Tetragonal Fe3Cu5 from first principles

Fe3Cu5 was built from Fe3Co5 (Pm; itself made from Co by substitution) by replacing Co by Cu.

VASP relaxed the cell in PBEsol, with PBE PAW potentials (Fe, Cu), a 500 eV cutoff, Gaussian smearing of 0.1 eV. A copy was also relaxed with the machine-learned potential MACE-MPA-0.

Computing times, on virtual CPUs of a shared server
Method | k-points | One run
PBEsol (VASP) | 9×13×5 | 2.6 min on 6 CPUs
MACE-MPA-0 | n/a | under 1 s on 1 CPU
One run is the wall time to compute the 8-atom cell from scratch, at fixed geometry with those k-points, plus any analysis of its bands, orbitals and charges, which differs between methods.

The cell's proportions changed by 51% as it relaxed. The density of states is a broadened average over interpolated bands, and can be 20% or more from the value at the Fermi level itself. The spins were started parallel, and another order may lie lower.

The crystal is tetragonal (P4mm). Its primitive cell in fractional coordinates:
a, b, c = 3.542, 3.542, 7.222 Å; α, β, γ = 90°, 90°, 90°
Fe 0.75 0.5 0.622
Fe 0.25 0 0.622
Fe 0.25 0.5 0.3824
Cu 0.75 0 0.8753
Cu 0.75 0 0.3716
Cu 0.75 0.5 0.1259
Cu 0.25 0.5 0.8749
Cu 0.25 0 0.1259

At 0 K, MACE-MPA-0 finds no imaginary vibration in a supercell of 32 atoms. In PBEsol it is unstable against its elements.

Property | Method and value
Formation energy (eV/atom) | PBEsol gives 0.108, MACE-MPA-0 gives 0.104
Spin moment per atom (μB) | PBEsol gives 0.95
Volume per atom (Å³) | PBEsol gives 11.33, MACE-MPA-0 gives 12.02
Bulk modulus (GPa) | MACE-MPA-0 gives 131
Density of states at E_F (states/eV per atom) | PBEsol gives 0.68

It has no band gap in PBEsol, and the states at the Fermi level are mainly Fe d and Cu d.